Relaxed structures from a DFT study of interstitial P in Y2O3 (Ia-3)

They can include metastable forms and reference structures, such as a clean host or a free molecule. Learned potentials proposed many of the starting structures, and made any amorphous part.

A periodic cell (O48PY32, charge -3), relaxed in r2SCAN:
81
Lattice="0 0 -10.6087 0 10.6087 0 10.6087 0 0" pbc="T T T"
Y 7.997 2.302 -10.606
Y 2.653 2.939 -10.604
Y 8.005 7.553 -10.591
Y 2.699 8.295 -10.59
Y 5.37 10.545 -10.543
O 9.453 9.092 -10.088
O 3.833 1.328 -9.556
O 6.76 3.831 -9.603
O 1.489 6.67 -9.61
O 9.095 5.822 -9.451
O 1.052 3.782 -9.268
O 9.61 1.485 -9.241
O 4.288 9.119 -9.176
O 1.473 9.603 -9.154
O 6.738 1.016 -9.117
O 3.881 4.14 -9.1
O 5.82 6.458 -9.088
Y 10.593 8 -8.361
Y 5.322 2.604 -8.295
Y 2.302 5.304 -7.997
Y 7.553 5.319 -8.005
P 7.958 7.953 -7.954
Y 3.002 10.607 -7.915
Y 8.361 10.588 -7.909
Y 10.59 2.698 -7.618
Y 5.321 7.911 -7.55
O 1.422 1.163 -6.813
O 9.175 4.286 -6.794
O 3.83 6.307 -6.758
O 10.094 9.455 -6.826
O 6.302 3.817 -6.672
O 1.017 6.793 -6.736
O 4.252 1.52 -6.645
O 6.816 10.084 -6.462
O 1.469 3.974 -6.355
O 9.152 1.471 -6.31
O 3.815 9.241 -6.301
O 6.455 6.823 -5.818
Y 10.542 5.368 -5.369
Y 0.032 0.107 -5.271
Y 2.652 2.363 -5.309
Y 7.914 3.001 -5.306
Y 5.194 5.269 -5.271
Y 2.605 7.616 -5.321
Y 7.907 8.358 -5.32
Y 5.269 0.031 -5.195
O 9.115 6.734 -4.287
O 1.518 9.266 -4.253
O 3.749 3.92 -4.183
O 6.813 1.42 -4.143
O 9.555 3.832 -3.975
O 1.117 1.554 -3.921
O 4.141 6.812 -3.88
O 6.645 4.251 -3.784
O 1.327 6.353 -3.833
O 6.309 9.153 -3.829
O 9.241 9.609 -3.817
O 3.92 1.119 -3.748
Y 10.607 7.996 -3.003
Y 5.311 2.651 -2.941
Y 8.294 5.321 -2.697
Y 2.362 10.601 -2.653
Y 2.942 5.31 -2.65
Y 7.618 10.59 -2.606
Y 10.601 2.651 -2.363
Y 5.305 7.915 -2.3
O 1.383 4.183 -1.555
O 9.267 1.051 -1.518
O 6.672 6.303 -1.486
O 9.603 6.759 -1.472
O 3.976 9.558 -1.469
O 4.187 3.748 -1.383
O 1.162 9.098 -1.422
O 6.358 1.471 -1.329
O 9.1 3.881 -1.161
O 1.554 1.382 -1.12
O 3.785 6.645 -1.049
O 6.796 9.176 -1.016
Y 0.034 5.271 -0.108
Y 0.108 0.032 -0.032
Y 5.271 5.195 -0.033

A periodic cell (O48PY32, charge -1), relaxed in r2SCAN:
81
Lattice="0 0 -10.6087 0 10.6087 0 10.6087 0 0" pbc="T T T"
Y 7.929 2.306 -10.565
Y 2.683 3.018 -10.572
Y 10.6 5.374 -10.563
Y 0.021 10.576 -10.577
O 3.826 1.385 -9.558
O 1.478 6.729 -9.588
O 9.15 9.212 -9.595
O 6.792 3.935 -9.543
O 9.587 1.501 -9.262
O 1.029 3.828 -9.263
O 6.352 6.804 -9.234
O 4.276 9.117 -9.241
O 6.659 1.048 -9.134
O 3.959 4.271 -9.135
O 9.223 6.385 -9.089
O 1.403 9.554 -9.106
Y 5.314 2.662 -8.294
Y 0.01 7.968 -8.28
Y 3.011 0.002 -7.953
Y 2.366 5.363 -8.013
Y 8.258 10.571 -8.016
Y 7.62 5.313 -7.939
Y 0.009 2.659 -7.596
Y 5.315 7.964 -7.613
O 1.376 1.039 -6.874
O 9.253 4.281 -6.83
O 3.96 6.371 -6.809
O 6.672 9.553 -6.811
O 4.292 1.489 -6.694
O 6.35 3.818 -6.681
O 1.076 6.82 -6.694
O 9.546 9.104 -6.704
O 8.954 1.321 -6.537
O 1.677 3.999 -6.539
O 6.807 6.687 -6.344
O 3.823 9.239 -6.346
Y 10.542 0.036 -5.357
Y 2.692 2.371 -5.369
Y 5.323 0.008 -5.298
Y 7.976 2.954 -5.33
Y 0.094 5.251 -5.323
Y 5.316 5.306 -5.297
Y 2.661 7.616 -5.307
Y 7.97 8.306 -5.308
P 0.059 2.617 -4.354
O 6.81 1.383 -4.254
O 3.831 3.934 -4.262
O 9.149 6.748 -4.275
O 1.483 9.171 -4.274
O 1.321 1.238 -4.083
O 9.355 4.048 -3.978
O 4.268 6.801 -3.92
O 6.366 9.122 -3.921
O 4.003 1.031 -3.796
O 6.64 4.288 -3.795
O 1.399 6.34 -3.817
O 9.235 9.588 -3.825
Y 5.317 2.66 -2.999
Y 0.01 7.965 -3.029
Y 7.649 0.031 -2.657
Y 2.983 5.286 -2.658
Y 8.27 5.382 -2.668
Y 2.354 10.557 -2.678
Y 5.312 7.966 -2.317
Y 10.588 2.694 -1.893
O 6.666 6.387 -1.485
O 3.952 9.55 -1.494
O 9.208 1.011 -1.391
O 6.352 1.506 -1.372
O 4.268 3.812 -1.373
O 1.404 4.338 -1.386
O 9.553 6.836 -1.375
O 1.071 9.113 -1.381
O 1.544 1.358 -1.013
O 9.044 4.002 -0.966
O 3.816 6.68 -1.041
O 6.808 9.251 -1.041
Y 5.301 0.009 -0.019
Y 5.322 5.312 -0.013
Y 7.956 7.631 -0.001
Y 2.665 8.305 -0.009

A periodic cell (O48PY32, charge +1), relaxed in r2SCAN:
81
Lattice="0 0 -10.6087 0 10.6087 0 10.6087 0 0" pbc="T T T"
Y 7.938 2.267 -10.56
Y 2.703 3.015 -10.564
Y 0.012 5.338 -10.542
Y 0.007 10.573 -10.549
O 3.836 1.377 -9.562
O 6.811 3.921 -9.566
O 1.494 6.717 -9.588
O 9.134 9.201 -9.582
O 6.364 6.783 -9.253
O 4.277 9.101 -9.258
O 9.591 1.484 -9.194
O 1.052 3.803 -9.219
O 6.678 1.01 -9.138
O 3.974 4.268 -9.133
O 9.235 6.353 -9.088
O 1.402 9.56 -9.089
Y 5.347 2.646 -8.341
Y 0.008 7.955 -8.322
Y 7.631 5.291 -7.962
Y 2.394 5.371 -8.029
Y 3.035 10.59 -7.964
Y 8.254 10.551 -7.988
Y 5.324 7.946 -7.637
Y 0.038 2.627 -7.537
O 9.249 4.25 -6.753
O 3.976 6.358 -6.788
O 6.667 9.534 -6.776
O 1.464 1.019 -6.724
O 4.375 1.472 -6.722
O 6.349 3.795 -6.688
O 1.088 6.855 -6.698
O 9.516 9.018 -6.708
O 1.661 4.043 -6.489
O 9.011 1.256 -6.414
O 6.828 6.665 -6.377
O 3.827 9.221 -6.361
Y 2.883 2.463 -5.484
Y 7.908 2.911 -5.376
Y 0.094 5.411 -5.416
Y 10.557 10.461 -5.416
Y 5.376 5.339 -5.288
Y 2.709 7.624 -5.296
Y 7.934 8.25 -5.291
Y 5.3 10.562 -5.288
P 0.323 2.669 -4.498
O 6.768 1.343 -4.257
O 3.932 3.958 -4.286
O 9.144 6.576 -4.274
O 1.502 9.248 -4.271
O 3.791 1.109 -3.868
O 9.628 3.561 -3.869
O 4.284 6.793 -3.918
O 6.341 9.098 -3.915
O 6.775 4.214 -3.823
O 1.398 6.351 -3.84
O 9.21 9.45 -3.829
O 0.246 1.231 -3.664
Y 5.324 2.64 -2.997
Y 0.009 7.93 -2.988
Y 2.99 5.267 -2.669
Y 8.304 5.3 -2.617
Y 2.29 10.578 -2.637
Y 7.659 10.594 -2.649
Y 5.305 7.949 -2.306
Y 0.012 2.665 -1.893
O 6.708 6.333 -1.528
O 3.907 9.579 -1.54
O 9.197 0.995 -1.354
O 6.35 1.478 -1.389
O 4.278 3.802 -1.395
O 1.409 4.32 -1.378
O 9.569 6.785 -1.374
O 1.046 9.108 -1.377
O 3.82 6.671 -1.05
O 1.547 1.36 -0.996
O 9.086 3.947 -0.973
O 6.797 9.22 -1.049
Y 5.332 5.297 -0.028
Y 7.962 7.609 -0.009
Y 2.667 8.297 -0.017
Y 5.3 10.606 -0.03

A periodic cell (O48PY32, charge +3), relaxed in r2SCAN:
81
Lattice="0 0 -10.6087 0 10.6087 0 10.6087 0 0" pbc="T T T"
Y 5.294 5.302 -10.602
Y 7.866 7.506 -10.573
Y 5.382 10.603 -10.58
Y 2.72 3.08 -10.493
P 0.976 0.974 -9.64
O 3.96 1.413 -9.602
O 6.816 3.947 -9.581
O 1.473 6.867 -9.52
O 9.025 9.129 -9.512
O 10.001 1.193 -9.445
O 1.171 9.999 -9.421
O 1.013 3.962 -9.202
O 6.293 6.779 -9.205
O 4.18 9.168 -9.201
O 6.868 1.095 -9.142
O 3.924 4.281 -9.084
O 9.238 6.338 -9.09
Y 5.379 2.68 -8.3
Y 10.528 7.911 -8.246
Y 3.08 0.123 -7.89
Y 7.617 5.313 -7.925
Y 2.315 5.379 -7.934
Y 8.316 10.56 -7.903
Y 5.293 7.972 -7.603
Y 0.123 2.722 -7.535
O 9.265 4.259 -6.804
O 3.931 6.377 -6.78
O 6.701 9.587 -6.81
O 1.414 1.012 -6.652
O 4.281 1.533 -6.688
O 6.375 3.833 -6.681
O 1.034 6.82 -6.668
O 9.592 9.137 -6.621
O 9.168 1.413 -6.433
O 3.81 9.266 -6.354
O 1.531 3.925 -6.333
O 6.798 6.709 -6.34
Y 5.302 0.013 -5.321
Y 7.971 3.011 -5.321
Y 0.013 5.293 -5.312
Y 5.315 5.317 -5.298
Y 2.688 7.619 -5.3
Y 7.947 8.289 -5.289
Y 10.601 0.034 -5.231
Y 2.68 2.315 -5.235
O 6.78 1.409 -4.319
O 9.122 6.666 -4.284
O 1.521 9.24 -4.276
O 3.834 3.932 -4.238
O 9.585 3.807 -3.912
O 4.273 6.801 -3.905
O 6.332 9.122 -3.949
O 3.948 1.033 -3.794
O 6.709 4.274 -3.815
O 1.409 6.294 -3.835
O 1.095 1.475 -3.747
O 9.249 9.572 -3.688
Y 0.04 7.867 -3.108
Y 5.313 2.689 -2.994
Y 7.507 0.041 -2.748
Y 8.287 5.326 -2.668
Y 2.368 10.53 -2.704
Y 3.011 5.294 -2.644
Y 10.561 2.712 -2.298
Y 5.326 7.948 -2.326
O 9.13 1.103 -1.588
O 6.665 6.332 -1.493
O 1.103 9.026 -1.487
O 3.994 9.594 -1.477
O 6.341 1.523 -1.375
O 1.413 4.182 -1.448
O 9.57 6.926 -1.365
O 4.259 3.81 -1.348
O 9.138 3.995 -1.021
O 3.807 6.702 -1.027
O 6.927 9.25 -1.043
O 1.195 1.17 -0.615
Y 10.004 10.002 -0.612
Y 7.913 2.37 -0.084
Y 2.711 8.317 -0.055
Y 0.033 5.383 -0.011

A periodic cell (O48PY32, charge +5), relaxed in r2SCAN:
81
Lattice="0 0 -10.6087 0 10.6087 0 10.6087 0 0" pbc="T T T"
Y 5.307 0.04 -10.558
Y 7.896 2.388 -10.577
Y 0.025 5.33 -10.542
Y 2.852 8.208 -10.457
Y 0.137 0.172 -10.334
O 3.816 1.398 -9.578
O 6.85 3.95 -9.579
O 1.522 6.703 -9.571
O 9.208 9.33 -9.591
O 9.544 1.587 -9.268
O 6.392 6.828 -9.251
O 1.083 3.812 -9.237
O 4.33 9.127 -9.204
O 1.465 9.567 -9.169
O 6.692 1.076 -9.137
O 3.975 4.295 -9.132
O 9.252 6.395 -9.126
Y 5.347 2.715 -8.319
Y 0.02 7.932 -8.331
Y 3.077 0.024 -7.973
Y 8.264 0.022 -7.974
Y 2.362 5.325 -7.971
Y 7.649 5.328 -7.971
Y 0.014 2.718 -7.618
Y 5.347 7.938 -7.619
O 1.463 1.088 -6.787
O 9.25 4.259 -6.816
O 3.975 6.355 -6.81
O 6.692 9.578 -6.807
O 4.324 1.53 -6.736
O 6.396 3.824 -6.691
O 1.084 6.843 -6.705
O 9.541 9.06 -6.69
O 9.206 1.319 -6.358
O 1.516 3.95 -6.373
O 6.85 6.704 -6.36
O 3.814 9.257 -6.364
Y 0.14 10.473 -5.626
Y 2.842 2.44 -5.485
Y 5.305 0.006 -5.385
Y 0.023 5.325 -5.401
Y 7.898 8.27 -5.365
Y 7.995 2.98 -5.326
Y 5.369 5.329 -5.325
Y 2.723 7.603 -5.332
O 6.726 1.4 -4.296
O 3.872 3.963 -4.303
O 9.164 6.771 -4.261
O 1.502 9.209 -4.215
O 9.66 3.846 -3.953
O 6.339 9.126 -3.955
O 3.818 1.139 -3.891
O 1.445 6.262 -3.869
O 4.311 6.812 -3.932
O 6.752 4.272 -3.832
O 0.39 0.989 -3.568
O 9.283 9.782 -3.624
Y 0.094 7.697 -3.066
Y 5.321 2.747 -3.033
Y 2.496 0.019 -2.665
Y 7.261 0.023 -2.668
P 10.157 0.035 -2.684
Y 3.09 5.327 -2.666
Y 8.305 5.327 -2.668
Y 0.093 2.959 -2.267
Y 5.324 7.907 -2.302
O 9.279 0.903 -1.757
O 0.367 9.68 -1.79
O 1.445 4.393 -1.465
O 6.753 6.379 -1.503
O 6.34 1.527 -1.38
O 4.311 3.842 -1.401
O 9.662 6.811 -1.38
O 3.819 9.513 -1.44
O 1.505 1.442 -1.125
O 9.164 3.889 -1.07
O 3.878 6.687 -1.031
O 6.731 9.254 -1.038
Y 2.72 3.05 -0.002
Y 5.37 5.319 -0.009
Y 7.994 7.671 -0.008

A periodic cell (O48PY32, charge -2, atomic moments summing to 0.6 μB), relaxed in r2SCAN:
81
Lattice="0 0 -10.6087 0 10.6087 0 10.6087 0 0" pbc="T T T"
Y 7.924 2.313 -10.562
Y 2.673 3.011 -10.569
Y 5.311 5.3 -10.598
Y 10.584 5.381 -10.582
Y 7.951 7.612 -10.598
Y 0.023 10.575 -10.582
O 3.828 1.377 -9.567
O 1.483 6.73 -9.602
O 9.158 9.208 -9.595
O 6.781 3.921 -9.529
O 9.587 1.495 -9.262
O 1.016 3.83 -9.268
O 6.338 6.8 -9.222
O 4.275 9.115 -9.248
O 6.658 1.034 -9.127
O 3.948 4.249 -9.115
O 9.227 6.383 -9.091
O 1.406 9.552 -9.114
Y 5.319 2.663 -8.28
Y 0.01 7.966 -8.273
Y 3.005 0.003 -7.958
Y 2.375 5.373 -8.017
Y 8.254 10.544 -8.004
Y 7.624 5.301 -7.943
Y 0.009 2.653 -7.598
Y 5.313 7.964 -7.614
O 1.365 1.027 -6.875
O 9.265 4.275 -6.837
O 3.974 6.373 -6.795
O 6.662 9.553 -6.795
O 4.272 1.506 -6.702
O 6.354 3.831 -6.661
O 1.09 6.812 -6.708
O 9.531 9.08 -6.693
O 1.694 3.989 -6.561
O 8.94 1.312 -6.539
O 6.827 6.7 -6.423
O 3.812 9.25 -6.352
Y 10.514 0.018 -5.362
Y 2.693 2.386 -5.36
Y 5.315 0.033 -5.308
Y 7.981 2.961 -5.315
Y 0.112 5.247 -5.324
Y 2.662 7.617 -5.315
Y 5.406 5.395 -5.208
Y 7.895 8.249 -5.217
O 9.292 6.758 -4.369
O 6.805 1.395 -4.264
P 0.064 2.607 -4.331
O 3.845 3.954 -4.255
O 1.48 9.175 -4.283
O 1.309 1.224 -4.096
O 9.356 4.075 -3.964
O 4.199 6.823 -3.907
O 6.307 9.243 -3.909
O 3.986 1.052 -3.805
O 6.652 4.207 -3.776
O 1.414 6.329 -3.816
O 9.221 9.58 -3.805
Y 5.309 2.656 -2.99
Y 0.03 7.962 -3.042
Y 8.203 5.499 -2.776
Y 7.634 0.043 -2.661
Y 2.986 5.288 -2.652
Y 2.366 10.55 -2.687
Y 5.405 7.892 -2.373
Y 10.555 2.722 -1.889
O 3.973 9.54 -1.517
O 9.204 1.014 -1.383
O 6.347 1.5 -1.366
O 4.257 3.798 -1.359
O 1.401 4.341 -1.383
O 6.677 6.326 -1.371
O 9.546 6.854 -1.4
O 1.082 9.118 -1.388
O 1.534 1.365 -1.029
O 3.83 6.669 -1.038
O 6.829 9.236 -1.043
O 9.031 4.012 -0.949
Y 2.685 8.3 -0.031
Y 5.305 10.598 -0.033

A periodic cell (O48PY32, atomic moments summing to 0.8 μB), relaxed in r2SCAN:
81
Lattice="0 0 -10.6087 0 10.6087 0 10.6087 0 0" pbc="T T T"
Y 7.933 2.302 -10.577
Y 2.692 3.02 -10.579
Y 0.005 5.366 -10.577
Y 7.958 7.622 -10.607
Y 0.015 10.57 -10.582
O 3.819 1.387 -9.554
O 6.806 3.934 -9.553
O 1.482 6.729 -9.593
O 9.149 9.204 -9.595
O 9.593 1.499 -9.275
O 1.033 3.824 -9.274
O 6.357 6.801 -9.232
O 4.271 9.126 -9.233
O 6.663 1.048 -9.139
O 3.963 4.273 -9.138
O 9.232 6.364 -9.094
O 1.397 9.568 -9.099
Y 5.314 2.662 -8.301
Y 0.011 7.965 -8.291
Y 2.375 5.366 -8.021
Y 8.252 10.564 -8.023
Y 3.004 0.009 -7.944
Y 7.625 5.31 -7.942
Y 0.01 2.66 -7.623
Y 5.314 7.964 -7.618
O 1.37 1.049 -6.796
O 9.26 4.271 -6.784
O 3.957 6.378 -6.803
O 6.673 9.55 -6.804
O 4.287 1.502 -6.687
O 6.345 3.815 -6.683
O 1.076 6.827 -6.691
O 9.551 9.099 -6.695
O 8.945 1.324 -6.549
O 1.683 3.994 -6.55
O 6.809 6.683 -6.346
O 3.821 9.246 -6.344
Y 10.518 0.006 -5.355
Y 2.713 2.378 -5.359
Y 5.318 0.002 -5.303
Y 7.93 2.945 -5.348
Y 0.111 5.306 -5.344
Y 5.315 5.318 -5.302
Y 2.67 7.632 -5.307
Y 7.959 8.295 -5.309
P 0.026 2.648 -4.453
O 6.803 1.376 -4.257
O 3.829 3.945 -4.258
O 9.149 6.697 -4.282
O 1.48 9.23 -4.282
O 1.196 1.374 -3.923
O 9.442 3.938 -3.888
O 4.273 6.811 -3.92
O 6.357 9.117 -3.921
O 3.958 1.045 -3.814
O 6.675 4.278 -3.814
O 1.403 6.355 -3.816
O 9.229 9.573 -3.819
Y 5.316 2.661 -3.003
Y 0.011 7.964 -3.022
Y 8.278 5.369 -2.653
Y 2.349 10.564 -2.655
Y 7.629 0.012 -2.649
Y 3.001 5.309 -2.648
Y 5.314 7.965 -2.306
Y -0.001 2.672 -1.94
O 6.681 6.369 -1.494
O 3.945 9.563 -1.496
O 9.22 1.016 -1.428
O 6.349 1.503 -1.382
O 4.277 3.817 -1.382
O 1.405 4.312 -1.425
O 9.557 6.826 -1.384
O 1.069 9.109 -1.387
O 1.535 1.362 -1.002
O 9.087 3.968 -0.989
O 3.823 6.688 -1.032
O 6.804 9.243 -1.033
Y 5.3 0.011 -0.011
Y 5.326 5.31 -0.009
Y 2.669 8.31 -0.001

A periodic cell (O48PY32, charge +2, atomic moments summing to 0.6 μB), relaxed in r2SCAN:
81
Lattice="0 0 -10.6087 0 10.6087 0 10.6087 0 0" pbc="T T T"
Y 7.913 2.265 -10.553
Y 2.711 3.008 -10.584
Y 0.014 5.342 -10.564
Y 10.604 10.544 -10.547
O 3.828 1.372 -9.564
O 6.804 3.922 -9.567
O 1.488 6.713 -9.599
O 9.111 9.207 -9.556
O 1.053 3.801 -9.252
O 9.587 1.483 -9.197
O 6.366 6.782 -9.242
O 4.272 9.109 -9.242
O 6.684 1.009 -9.121
O 3.963 4.263 -9.139
O 9.241 6.337 -9.094
O 1.388 9.568 -9.074
Y 5.338 2.647 -8.351
Y 0.003 7.948 -8.334
Y 7.631 5.288 -7.967
Y 2.396 5.377 -8.039
Y 3.028 10.587 -7.959
Y 8.27 10.573 -7.958
Y 0.04 2.643 -7.598
Y 5.326 7.952 -7.631
O 3.979 6.353 -6.788
O 6.677 9.546 -6.765
O 1.452 1.056 -6.68
O 4.38 1.465 -6.734
O 6.329 3.797 -6.693
O 9.252 4.225 -6.733
O 1.095 6.878 -6.711
O 9.515 9.01 -6.708
O 1.634 4.051 -6.499
O 6.832 6.665 -6.374
O 3.824 9.225 -6.355
O 9.1 1.286 -6.344
Y 2.916 2.471 -5.517
Y 7.851 2.912 -5.394
Y 0.079 5.461 -5.45
Y 10.595 10.383 -5.424
Y 5.371 5.348 -5.286
Y 2.718 7.617 -5.299
Y 7.926 8.252 -5.281
Y 5.292 10.56 -5.283
P 0.299 2.645 -4.553
O 6.761 1.342 -4.257
O 3.911 3.969 -4.277
O 9.137 6.578 -4.269
O 1.52 9.233 -4.25
O 3.776 1.124 -3.874
O 9.716 3.529 -3.897
O 1.393 6.333 -3.85
O 4.287 6.799 -3.916
O 6.341 9.099 -3.91
O 6.792 4.204 -3.83
O 9.232 9.471 -3.831
O 0.351 1.294 -3.697
Y 5.314 2.64 -2.993
Y 0.013 7.922 -2.979
Y 3.004 5.293 -2.657
Y 8.281 5.326 -2.607
Y 2.314 10.565 -2.62
Y 7.642 10.581 -2.647
Y 5.309 7.95 -2.298
Y 10.577 2.631 -1.84
O 6.702 6.335 -1.52
O 3.916 9.578 -1.527
O 9.187 0.985 -1.356
O 6.344 1.475 -1.387
O 4.279 3.811 -1.396
O 1.393 4.282 -1.437
O 9.564 6.79 -1.371
O 1.048 9.098 -1.368
O 1.524 1.346 -0.996
O 9.069 3.944 -0.991
O 3.818 6.681 -1.041
O 6.796 9.217 -1.042
Y 5.324 5.303 -0.019
Y 7.955 7.612 0.001
Y 2.67 8.3 -0.003
Y 5.306 10.599 -0.016

A periodic cell (O48PY32, charge +4, atomic moments summing to 0.5 μB), relaxed in r2SCAN:
81
Lattice="0 0 -10.6087 0 10.6087 0 10.6087 0 0" pbc="T T T"
Y 7.909 2.385 -10.59
Y 0.05 5.353 -10.553
Y 5.309 0.018 -10.549
Y 2.833 8.148 -10.518
Y 0.129 0.146 -10.36
O 3.827 1.397 -9.573
O 6.871 3.939 -9.564
O 9.204 9.317 -9.588
O 1.547 6.682 -9.532
O 9.553 1.572 -9.282
O 1.092 3.806 -9.239
O 6.413 6.819 -9.234
O 4.332 9.138 -9.205
O 1.454 9.566 -9.171
O 6.708 1.081 -9.131
O 3.989 4.283 -9.124
O 9.269 6.388 -9.112
Y 5.354 2.704 -8.31
Y 0.037 7.933 -8.328
Y 3.072 0.003 -7.992
Y 8.265 0.013 -7.976
Y 2.374 5.312 -7.958
Y 7.659 5.326 -7.96
Y 0.014 2.715 -7.625
Y 5.339 7.935 -7.627
O 1.458 1.085 -6.795
O 9.244 4.248 -6.81
O 3.984 6.343 -6.799
O 6.688 9.576 -6.803
O 4.31 1.526 -6.728
O 6.394 3.822 -6.681
O 1.086 6.837 -6.711
O 9.536 9.052 -6.699
O 9.199 1.319 -6.364
O 1.503 3.939 -6.368
O 3.805 9.246 -6.367
O 6.857 6.701 -6.343
Y 0.142 10.457 -5.639
Y 2.822 2.429 -5.468
Y 0.011 5.348 -5.393
Y 5.282 10.605 -5.384
Y 7.991 2.974 -5.315
Y 5.368 5.328 -5.309
Y 2.716 7.588 -5.334
Y 7.917 8.268 -5.341
O 6.687 1.409 -4.304
O 3.853 3.968 -4.298
O 9.196 6.788 -4.235
O 1.479 9.202 -4.249
O 9.656 3.847 -3.955
O 6.332 9.125 -3.957
O 3.779 1.113 -3.88
O 1.458 6.223 -3.919
O 4.322 6.823 -3.926
O 6.746 4.266 -3.818
O 9.219 9.862 -3.689
O 0.367 1.019 -3.602
Y 5.285 2.75 -3.026
Y 0.198 7.699 -2.966
Y 7.217 0.036 -2.669
P 10.084 0.104 -2.749
Y 8.322 5.344 -2.67
Y 3.08 5.376 -2.639
Y 2.468 10.555 -2.639
Y 0.109 2.972 -2.274
Y 5.35 7.907 -2.289
O 9.226 0.987 -1.822
O 0.254 9.762 -1.847
O 1.461 4.389 -1.456
O 6.764 6.366 -1.496
O 3.939 9.565 -1.457
O 6.326 1.546 -1.374
O 4.307 3.853 -1.391
O 9.615 6.79 -1.366
O 1.502 1.434 -1.122
O 9.185 3.893 -1.067
O 3.962 6.676 -1.001
O 6.779 9.256 -1.03
Y 2.729 3.04 -0.001
Y 5.397 5.308 0.001
Y 8.006 7.66 -0.008

A periodic cell (O48PY32, charge +1), relaxed in r2SCAN:
81
Lattice="0 0 -10.6087 0 10.6087 0 10.6087 0 0" pbc="T T T"
P 2.84 0.74 -10.603
Y 2.676 8.365 -10.608
Y 10.603 10.519 -10.556
O 6.82 3.911 -9.565
O 1.512 6.693 -9.596
O 9.093 9.22 -9.581
O 9.564 1.456 -9.251
O 2.444 1.544 -9.219
O 0.977 3.955 -9.238
O 9.208 6.327 -9.156
O 6.365 6.811 -9.246
O 4.296 9.214 -9.195
O 6.594 1.034 -9.146
O 3.97 4.249 -9.112
O 1.29 9.426 -8.962
Y 5.345 2.683 -8.256
Y 10.562 7.885 -8.259
Y 2.3 5.33 -7.96
Y 7.648 5.283 -7.973
Y 8.293 10.598 -7.959
Y 2.855 10.45 -7.762
Y 0.09 2.602 -7.677
Y 5.33 7.945 -7.619
O 4.248 1.431 -6.766
O 9.268 4.223 -6.831
O 3.948 6.323 -6.819
O 6.703 9.537 -6.822
O 1.356 0.996 -6.655
O 6.365 3.765 -6.71
O 1.048 6.754 -6.682
O 9.549 9.112 -6.683
O 9.123 1.365 -6.381
O 1.53 3.891 -6.375
O 6.816 6.646 -6.371
O 3.858 9.161 -6.265
Y 2.672 2.29 -5.305
Y 7.994 2.975 -5.331
Y 0.023 5.25 -5.324
Y 5.327 5.269 -5.326
Y 2.67 7.542 -5.314
Y 7.973 8.257 -5.323
Y 5.36 10.594 -5.332
Y 10.561 10.605 -5.281
O 6.836 1.367 -4.285
O 3.84 3.902 -4.275
O 9.138 6.632 -4.294
O 1.495 9.183 -4.329
O 4.297 6.752 -3.962
O 6.394 9.103 -3.964
O 3.965 1.02 -3.865
O 1.085 1.447 -3.863
O 9.597 3.755 -3.936
O 6.706 4.234 -3.84
O 1.398 6.315 -3.834
O 9.249 9.511 -3.812
Y 5.323 2.63 -2.991
Y 0.013 7.915 -3.022
Y 2.377 10.483 -2.811
Y 3.042 5.329 -2.69
Y 8.314 5.276 -2.682
Y 7.68 10.601 -2.704
Y 5.362 7.894 -2.385
Y 0.005 2.658 -2.334
O 4.025 9.464 -1.652
O 9.321 1.016 -1.494
O 1.365 4.302 -1.545
O 6.722 6.311 -1.509
O 6.426 1.456 -1.407
O 4.317 3.886 -1.415
O 9.558 6.805 -1.419
O 1.058 9.119 -1.419
O 9.128 3.911 -1.069
O 6.878 9.189 -1.123
O 1.655 1.391 -1.025
O 3.836 6.686 -1.039
Y 5.47 10.479 -0.117
Y 7.987 2.305 -0.016
Y 2.644 3.348 -0.022
Y 5.362 5.333 -0.019
Y 10.591 5.363 -0.029
Y 7.978 7.586 -0.027

A periodic cell (O48PY32, charge -1), relaxed in r2SCAN:
81
Lattice="0 0 -10.6087 0 10.6087 0 10.6087 0 0" pbc="T T T"
Y 2.609 8.31 -10.602
O 8.911 9.184 -9.696
O 3.877 1.397 -9.575
O 6.75 3.936 -9.616
O 1.439 6.678 -9.587
O 9.429 1.596 -9.357
O 1.052 3.789 -9.294
O 6.32 6.767 -9.264
O 3.907 4.244 -9.159
O 9.162 6.22 -9.223
O 4.242 9.104 -9.201
O 6.662 1.034 -9.138
P 1.04 9.991 -8.68
Y 5.324 2.669 -8.34
Y 10.445 7.748 -8.242
Y 2.288 5.262 -7.994
Y 7.597 5.252 -7.986
Y 8.335 10.57 -8.033
Y 3.301 0.055 -7.775
Y 0.07 2.544 -7.698
Y 5.353 7.944 -7.613
O 1.515 9.256 -7.228
O 9.25 4.195 -6.866
O 3.914 6.342 -6.865
O 6.704 9.592 -6.821
O 1.559 1.199 -6.713
O 6.369 3.805 -6.714
O 0.963 6.614 -6.723
O 9.424 8.983 -6.709
O 4.403 1.568 -6.598
O 9.204 1.309 -6.418
O 1.524 3.909 -6.37
O 6.807 6.656 -6.381
O 4.038 9.191 -6.215
Y 2.59 7.656 -5.471
Y 0.165 10.46 -5.528
Y 7.999 2.938 -5.375
Y 5.398 0.005 -5.256
Y 2.674 2.34 -5.253
Y 0.008 5.217 -5.333
Y 5.292 5.307 -5.335
Y 7.945 8.272 -5.3
O 3.839 3.959 -4.254
O 9.118 6.639 -4.301
O 6.865 1.377 -4.25
O 1.529 9.186 -4.242
O 1.052 1.441 -3.954
O 9.543 3.761 -3.972
O 4.232 6.809 -3.99
O 6.692 4.241 -3.885
O 1.377 6.328 -3.88
O 6.361 9.097 -3.919
O 9.265 9.534 -3.855
O 3.955 1.044 -3.773
Y 5.325 2.66 -3.012
Y 0.004 7.926 -3.042
Y 2.982 5.326 -2.7
Y 8.282 5.282 -2.719
Y 2.288 10.592 -2.671
Y 7.621 10.565 -2.691
Y 10.602 2.627 -2.381
Y 5.246 7.951 -2.352
O 9.171 1.071 -1.582
O 1.375 4.229 -1.564
O 6.617 6.304 -1.573
O 3.889 9.55 -1.48
O 6.31 1.449 -1.416
O 4.249 3.8 -1.404
O 9.549 6.766 -1.439
O 1.009 9.098 -1.382
O 1.425 1.352 -1.085
O 9.095 3.92 -1.117
O 3.751 6.696 -1.058
O 6.748 9.188 -1.106
Y 10.413 0.011 -0.152
Y 7.886 2.349 -0.065
Y 10.603 5.263 -0.077
Y 7.901 7.545 -0.076
Y 2.641 2.93 -0.03
Y 5.245 5.307 -0.027
Y 5.306 10.586 -0.018
